Computed properties of TaRhCuPt3 (R3m)

TaRhCuPt3 was modelled from TaRhNi4 (F-43m) by replacing 25% of the Ni by Cu in an ordered pattern, then replacing Ni by Pt.

We optimised the atoms and lattice with plane-wave r2SCAN in our DFT code, keeping the symmetry. For comparison we relaxed it with the hybrid HSE06 (our DFT code) and the machine-learned potential PET-OMat-S.

Computing times, on virtual CPUs of a shared AMD EPYC server
Method | k-points | One run
r2SCAN (our DFT code) | 11×11×11 | 2.3 min on 1 CPU
r2SCAN (VASP) | 11×11×11 | not given
OFR2 (VASP) | 11×11×11 | not given
r2SCAN+rVV10 (our DFT code) | 11×11×11 | 65 s on 1 CPU
HSE06 (our DFT code) | 10×10×10 | 1.9 min on 12 CPUs
PET-OMat-S | n/a | under 1 s on 1 CPU
One run is the wall time to compute the 6-atom cell from scratch, at fixed geometry with those k-points, plus any analysis of its bands, orbitals and charges, which differs between methods.

A machine-learned potential finds that this structure, once disturbed, distorts and gains at least 131 meV per atom. HSE06 tends to make a metal's bands too wide and its moments too large, so a GGA is often nearer to measurement. The density of states is a broadened average over interpolated bands, and can be 20% or more from the value at the Fermi level itself.

Formation energy (eV/atom): r2SCAN gives −0.254, HSE06 gives −0.306, PET-OMat-S gives −0.230
Volume per atom (Å³): r2SCAN gives 15.22, HSE06 gives 15.19, PET-OMat-S gives 15.51
Density of states within 0.4 eV of E_F (states/eV per atom): r2SCAN gives 0.73, HSE06 gives 0.51

It has no band gap in r2SCAN, and the states at the Fermi level are mainly Pt d and Rh d. It has none in HSE06 either.

At 0 K, PET-OMat-S finds it unstable, with imaginary vibration at the zone centre (down to 58i cm⁻¹).

The crystal is trigonal (R3m). Its primitive cell in fractional coordinates:
a, b, c = 5.234, 4.893, 5.234 Å; α, β, γ = 57.67°, 60°, 57.67°
Cu 0.3764 0.8709 0.3764
Pt 0.3763 0.3715 0.8759
Pt 0.3763 0.3715 0.3763
Pt 0.8759 0.3715 0.3763
Rh 0.7594 0.7217 0.7594
Ta 0.9858 0.0427 0.9858